Mo4Mn2TlO17 (P-3m1)

The starting structure is that of Mo6TlO17 (P-3m1), with the Mo on one of its sites replaced by Mn.

Method
VASP relaxed the atoms and the lattice in PBE+U, with PBE PAW potentials (O, Mn_pv, Mo_pv, Tl_d), a 520 eV cutoff, Gaussian smearing of 0.05 eV, U = 3.9 eV on Mn d, U = 4.38 eV on Mo d and 5×5×2 k-points along the computed cell's own vectors. r2SCAN was run once at that geometry, with no U, from the same starting spins. The spins are collinear and spin–orbit coupling is left out, so no moment has an orbital part. An atom's moment is the part within a sphere round it, so the atoms' moments needn't add up to the cell's. In a test, such moments on V to Ni lay typically 0.2 to 0.4 μB from measured ordered moments. In a test, a search of spin orders like the one below ended with antiparallel spins for three in four known antiferromagnets, and with parallel ones for seven in eight ferromagnets.

Computing times, on virtual CPUs of a shared server
Method | k-points | Work | Runs | Total CPU time
PBE+U (VASP) | 5×5×2 | 1 cell of 24 atoms, relaxed | 5 | 2.4 h
r2SCAN (VASP) | 5×5×2 | 1 cell of 24 atoms, fixed geometry | 1 | 61 min
A total includes any relaxation, mostly from another method's geometry, and further runs for band edges, spin states, other properties or references, whose cells and meshes can differ.

A machine-learned potential finds that the relaxed structure, once disturbed, distorts and gains about 15 meV per atom or more. In a metal, r2SCAN tends to overstate moments. The PBE+U formation energy is against the pure elements, each relaxed by the same method but with no U on Mn or Mo. It includes the fitted corrections of Wang et al. (2021) that the Materials Project uses: −0.687 eV for each O, −1.668 eV for each Mn and −3.202 eV for each Mo. In a test on known compounds, such values lay typically 0.05 eV per atom from measured enthalpies, and over 0.18 in one case of ten. It doesn't show whether the crystal is stable against other compounds.

Structure
The crystal is trigonal, P-3m1 (No. 164), with a = 5.465 Å, c = 14.376 Å. These and the sites are of the conventional cell, and the computed one has 24 atoms.

Element | Site | Position | Spin moment in PBE+U (μB) | Spin moment in r2SCAN (μB)
O | 3f | 0, 1/2, 1/2 | 0.18 | 0.22
O | 2d | 2/3, 1/3, 0.0366 | 0.01 | 0.01
O | 6i | 0.1665, 0.3330, 0.3500 | 0.10 | 0.14
O | 6i | 0.3107, 0.1554, 0.1950 | −0.02 | 0.00
Mn | 2c | 0, 0, 0.2839 | 2.82 | 2.59
Mo | 2d | 1/3, 2/3, 0.4202 | −0.08 | −0.10
Mo | 2d | 2/3, 1/3, 0.1570 | 0.02 | 0.02
Tl | 1a | 0, 0, 0 | 0.00 | 0.00

Results
Net spin moment of the 24-atom cell: PBE+U gives 7.00 μB, r2SCAN gives 7.00 μB
Formation energy: PBE+U gives −1.777 eV/atom
Volume: PBE+U gives 15.50 Å³ per atom

In PBE+U the state given has parallel spins, and no gap or one of under 0.1 eV. Its spins started with sizes of 5 μB on Mn and 1 μB on Mo. The crystal was first relaxed from a start with parallel spins, and one other pattern of signs was then tried at that geometry. The first state is the one given. The other had antiparallel spins that cancel, and lay 14 meV per atom of Mn above it. An order that wasn't tried may lie lower. The relaxation kept the symmetry of the atoms and their starting spins. Any distortions of under 0.02 Å were then averaged out.